Relaxed structures: SrAg2Al3

One point defect at a time was put into SrAg2Al3: Al vacancy; Xe interstitial. The perfect cell has 36 atoms. Its lattice was held, and the atoms relaxed.

SrAg2Al3 (P6/mmm), relaxed in r2SCAN+D3(BJ):
{"group": "P6/mmm", "cell": {"a": 5.587, "c": 4.391}, "sites": [["Ag", "2c", "1/3", "2/3", 0], ["Al", "3g", 0, 0.5, 0.5], ["Sr", "1a", 0, 0, 0]]}

A neutral Al vacancy in SrAg2Al3 (P6/mmm), 36-atom cell, relaxed in r2SCAN:
{"group": "C2/m", "cell": {"a": 16.882, "b": 9.747, "c": 10.469, "beta": 122.51}, "sites": [["Ag", "8j", 0.0821, 0.3286, 0.2458], ["Ag", "8j", 0.0838, 0.1676, 0.7506], ["Ag", "8j", 0.2498, 0.3329, 0.7494], ["Al", "2c", 0, 0, 0.5], ["Al", "4e", 0.25, 0.25, 0], ["Al", "4f", 0.25, 0.25, 0.5], ["Al", "4i", 0.1649, 0.5, 0.4949], ["Al", "4i", 0.1654, 0, 0.0007], ["Al", "8j", 0.0818, 0.2467, 0.0001], ["Al", "8j", 0.0831, 0.2505, 0.5003], ["Sr", "4i", 0.0823, 0.5, 0.7481], ["Sr", "4i", 0.0843, 0, 0.2533], ["Sr", "4i", 0.2498, 0, 0.7483]]}

A neutral Al vacancy in SrAg2Al3 (P6/mmm), 36-atom cell, relaxed in PBEsol:
{"group": "C2/m", "cell": {"a": 16.785, "b": 9.691, "c": 10.382, "beta": 122.61}, "sites": [["Ag", "8j", 0.0823, 0.3312, 0.2462], ["Ag", "8j", 0.0836, 0.1679, 0.7508], ["Ag", "8j", 0.2498, 0.1674, 0.2502], ["Al", "2c", 0, 0, 0.5], ["Al", "4e", 0.25, 0.25, 0], ["Al", "4f", 0.25, 0.25, 0.5], ["Al", "4i", 0.1647, 0, 0.0006], ["Al", "4i", 0.1653, 0.5, 0.4956], ["Al", "8j", 0.0817, 0.2504, 0.0001], ["Al", "8j", 0.0832, 0.2504, 0.5002], ["Sr", "4i", 0.0824, 0.5, 0.7472], ["Sr", "4i", 0.084, 0, 0.2527], ["Sr", "4i", 0.2489, 0, 0.7472]]}

A neutral Xe interstitial in SrAg2Al3 (P6/mmm), 36-atom cell, relaxed in r2SCAN:
{"group": "C2", "cell": {"a": 16.882, "b": 9.747, "c": 10.469, "beta": 122.51}, "sites": [["Ag", "4c", 0.0811, 0.0821, 0.2543], ["Ag", "4c", 0.0813, 0.755, 0.2543], ["Ag", "4c", 0.0817, 0.5919, 0.7456], ["Ag", "4c", 0.0817, 0.2447, 0.7457], ["Ag", "4c", 0.2452, 0.0814, 0.7458], ["Ag", "4c", 0.2453, 0.7557, 0.7456], ["Al", "2a", 0, 0.9186, 0], ["Al", "2b", 0, 0.4185, 0.5], ["Al", "4c", 0.0836, 0.6648, 0.0045], ["Al", "4c", 0.0836, 0.1724, 0.0047], ["Al", "4c", 0.0936, 0.1996, 0.5001], ["Al", "4c", 0.0945, 0.6355, 0.5], ["Al", "4c", 0.1626, 0.4185, 0.9954], ["Al", "4c", 0.188, 0.919, 0.5], ["Al", "4c", 0.2497, 0.1693, 0.5], ["Al", "4c", 0.2499, 0.6686, 0.9998], ["Sr", "4c", 0.0793, 0.4185, 0.2378], ["Sr", "4c", 0.1096, 0.9189, 0.8289], ["Sr", "4c", 0.2475, 0.9184, 0.2426], ["Xe", "2b", 0, 0.9157, 0.5]]}

A neutral Xe interstitial in SrAg2Al3 (P6/mmm), 36-atom cell, relaxed in PBEsol:
{"group": "C2", "cell": {"a": 16.785, "b": 9.691, "c": 10.382, "beta": 122.61}, "sites": [["Ag", "4c", 0.0807, 0.082, 0.254], ["Ag", "4c", 0.0808, 0.755, 0.254], ["Ag", "4c", 0.0816, 0.5924, 0.746], ["Ag", "4c", 0.0817, 0.2444, 0.7461], ["Ag", "4c", 0.2451, 0.081, 0.7461], ["Ag", "4c", 0.2452, 0.7561, 0.746], ["Al", "2a", 0, 0.9185, 0], ["Al", "2b", 0, 0.4184, 0.5], ["Al", "4c", 0.0838, 0.6647, 0.0053], ["Al", "4c", 0.0838, 0.1725, 0.0055], ["Al", "4c", 0.093, 0.1978, 0.5002], ["Al", "4c", 0.0939, 0.6374, 0.5002], ["Al", "4c", 0.1623, 0.4185, 0.9947], ["Al", "4c", 0.1868, 0.9189, 0.4998], ["Al", "4c", 0.2498, 0.1691, 0.5], ["Al", "4c", 0.2499, 0.6686, 0.9998], ["Sr", "4c", 0.0796, 0.4185, 0.2388], ["Sr", "4c", 0.1098, 0.9188, 0.8294], ["Sr", "4c", 0.2479, 0.9184, 0.2436], ["Xe", "2b", 0, 0.9162, 0.5]]}

A neutral Xe interstitial in SrAg2Al3 (P6/mmm), 36-atom cell, relaxed in r2SCAN+D3(BJ):
{"group": "C2", "cell": {"a": 16.761, "b": 9.677, "c": 10.409, "beta": 122.46}, "sites": [["Ag", "4c", 0.0811, 0.0821, 0.2543], ["Ag", "4c", 0.0812, 0.7549, 0.2542], ["Ag", "4c", 0.0817, 0.592, 0.7457], ["Ag", "4c", 0.0817, 0.2448, 0.7458], ["Ag", "4c", 0.2452, 0.0814, 0.7458], ["Ag", "4c", 0.2453, 0.7557, 0.7457], ["Al", "2a", 0, 0.9185, 0], ["Al", "2b", 0, 0.4185, 0.5], ["Al", "4c", 0.0836, 0.6646, 0.0047], ["Al", "4c", 0.0836, 0.1725, 0.0048], ["Al", "4c", 0.0934, 0.1991, 0.5001], ["Al", "4c", 0.0942, 0.6365, 0.5001], ["Al", "4c", 0.1625, 0.4185, 0.9953], ["Al", "4c", 0.1875, 0.9189, 0.4999], ["Al", "4c", 0.2498, 0.1691, 0.5], ["Al", "4c", 0.2499, 0.6686, 0.9998], ["Sr", "4c", 0.0794, 0.4185, 0.2382], ["Sr", "4c", 0.1096, 0.9187, 0.8288], ["Sr", "4c", 0.2475, 0.9184, 0.2424], ["Xe", "2b", 0, 0.9164, 0.5]]}
